Relaxed structures: Fe3Co

One point defect at a time was put into Fe3Co: Fe vacancy (site 1 of 3); Co vacancy. The perfect cell has 32 atoms. Its lattice was held, and the atoms relaxed.

Fe3Co (Cmmm), spin-polarized, relaxed in r2SCAN:
{"group": "Cmmm", "cell": {"a": 5.704, "b": 11.347, "c": 2.834}, "sites": [["Co", "4j", 0, 0.1258, 0.5], ["Fe", "4e", 0.25, 0.25, 0], ["Fe", "4g", 0.2447, 0, 0], ["Fe", "4j", 0, 0.3759, 0.5]]}

Fe3Co (Cmmm), spin-polarized, relaxed in PBEsol:
{"group": "Cmmm", "cell": {"a": 5.603, "b": 11.208, "c": 2.8}, "sites": [["Co", "4j", 0, 0.1247, 0.5], ["Fe", "4e", 0.25, 0.25, 0], ["Fe", "4g", 0.2498, 0.5, 0], ["Fe", "4j", 0, 0.3745, 0.5]]}

A neutral Fe vacancy (site 1 of 3) in Fe3Co (Cmmm), 32-atom cell, spin-polarized, relaxed in r2SCAN:
{"group": "P-1", "cell": {"a": 6.954, "b": 6.954, "c": 8.042, "alpha": 90.21, "beta": 90.21, "gamma": 109.35}, "sites": [["Co", "2i", 0.1241, 0.377, 0.2492], ["Co", "2i", 0.1254, 0.8698, 0.0005], ["Co", "2i", 0.3742, 0.6249, 0.501], ["Co", "2i", 0.3774, 0.1242, 0.2503], ["Fe", "1d", 0.5, 0, 0], ["Fe", "1f", 0.5, 0, 0.5], ["Fe", "1g", 0, 0.5, 0.5], ["Fe", "2i", 0.0015, 0.001, 0.2465], ["Fe", "2i", 0.12, 0.3802, 0.7627], ["Fe", "2i", 0.1231, 0.8763, 0.4986], ["Fe", "2i", 0.2467, 0.2407, 0.006], ["Fe", "2i", 0.2481, 0.7549, 0.7481], ["Fe", "2i", 0.252, 0.7505, 0.252], ["Fe", "2i", 0.2521, 0.2547, 0.4964], ["Fe", "2i", 0.359, 0.6182, 0.0008], ["Fe", "2i", 0.374, 0.1289, 0.7504], ["Fe", "2i", 0.4991, 0.4966, 0.2494]]}

A neutral Fe vacancy (site 1 of 3) in Fe3Co (Cmmm), 32-atom cell, spin-polarized, relaxed in PBEsol:
{"group": "P-1", "cell": {"a": 6.863, "b": 6.863, "c": 7.922, "alpha": 90.02, "beta": 90.02, "gamma": 109.49}, "sites": [["Co", "2i", 0.1242, 0.8699, 0.0002], ["Co", "2i", 0.125, 0.3762, 0.248], ["Co", "2i", 0.3757, 0.6247, 0.5008], ["Co", "2i", 0.3764, 0.1253, 0.2507], ["Fe", "1d", 0.5, 0, 0], ["Fe", "1f", 0.5, 0, 0.5], ["Fe", "1g", 0, 0.5, 0.5], ["Fe", "2i", 0.0002, 0.9994, 0.2483], ["Fe", "2i", 0.1204, 0.3785, 0.7577], ["Fe", "2i", 0.1253, 0.8753, 0.4993], ["Fe", "2i", 0.2478, 0.7518, 0.7494], ["Fe", "2i", 0.2487, 0.2521, 0.4988], ["Fe", "2i", 0.2496, 0.2451, 0.002], ["Fe", "2i", 0.2505, 0.7497, 0.2504], ["Fe", "2i", 0.3643, 0.6212, 0.0003], ["Fe", "2i", 0.3752, 0.1257, 0.7498], ["Fe", "2i", 0.4985, 0.4999, 0.7524]]}

A neutral Co vacancy in Fe3Co (Cmmm), 32-atom cell, spin-polarized, relaxed in r2SCAN:
31
Lattice="-2.8521 -5.6737 2.8341 2.8521 -5.6737 -2.8341 5.7042 0 5.6683" pbc="T T T"
Fe 1.427 -8.503 0
Fe 1.472 -2.881 0.046
Fe 1.509 -5.626 0.053
Fe 4.192 -5.629 0.055
Co -0.001 -9.918 1.392
Fe 0.009 -7.083 1.426
Co 2.852 -7.15 1.417
Fe 5.695 -7.083 1.408
Fe -0.032 -4.267 1.416
Co 0.01 -1.43 1.427
Fe 4.277 -8.503 2.834
Fe -1.466 -5.682 2.831
Fe 7.165 -5.68 2.837
Fe 1.512 -5.629 2.779
Fe 4.195 -5.626 2.781
Fe 1.479 -2.886 2.783
Fe 4.232 -2.881 2.788
Fe 1.373 -8.56 2.885
Co 2.842 -7.104 4.241
Fe 2.885 -9.941 4.252
Co 5.704 -9.913 4.251
Fe 5.704 -7.059 4.251
Fe 0 -7.029 4.251
Fe 0 -4.266 4.251
Fe 5.704 -4.27 4.251
Co 2.853 -4.244 4.276
Co 5.704 -1.442 4.251
Fe 4.274 -8.499 5.671
Fe 1.466 -5.682 5.671
Fe 4.243 -5.68 5.666
Fe 4.283 -2.826 5.665

A neutral Co vacancy in Fe3Co (Cmmm), 32-atom cell, spin-polarized, relaxed in PBEsol:
31
Lattice="-2.8016 -5.604 2.8002 2.8016 -5.604 -2.8002 5.6034 0 5.6006" pbc="T T T"
Co 2.812 -7.002 -1.391
Fe 1.4 -8.402 -0.002
Fe 1.439 -5.565 0.041
Fe 4.162 -5.562 0.044
Fe 1.442 -2.839 0.038
Co -0.002 -9.809 1.379
Fe 2.802 -9.802 1.4
Fe 0.01 -7.011 1.41
Co 2.802 -7.04 1.4
Fe -0.018 -4.196 1.398
Fe 1.359 -8.447 2.84
Fe 4.203 -8.402 2.803
Fe -1.4 -5.609 2.799
Fe 1.441 -5.562 2.756
Fe 4.164 -5.565 2.76
Fe 7.001 -5.611 2.8
Fe 1.443 -2.843 2.76
Fe 4.161 -2.839 2.762
Fe 2.819 -9.8 4.203
Fe 0 -6.977 4.2
Co 2.792 -7.002 4.192
Fe 5.603 -6.992 4.2
Co 2.804 -4.205 4.221
Fe 5.603 -4.197 4.2
Fe 2.792 -1.407 4.19
Co 5.603 -1.418 4.2
Fe 4.202 -8.398 5.6
Fe 1.4 -5.609 5.602
Fe 4.206 -5.611 5.601
Fe 4.203 -2.794 5.601
Co 2.802 -4.208 7.001
